Relaxed structures: SrO

Hydrostatic pressure was applied to SrO. The atoms and the lattice relaxed at each pressure.

SrO (Fm-3m), at 9 GPa, relaxed in PBEsol (VASP):
{"group": "Fm-3m", "cell": {"a": 4.999}, "sites": [["O", "4a", 0, 0, 0], ["Sr", "4b", 0, 0, 0.5]]}

SrO (Fm-3m), at 12 GPa, relaxed in PBE (Quantum ESPRESSO):
{"group": "Fm-3m", "cell": {"a": 5.008}, "sites": [["O", "4a", 0, 0, 0], ["Sr", "4b", 0, 0, 0.5]]}
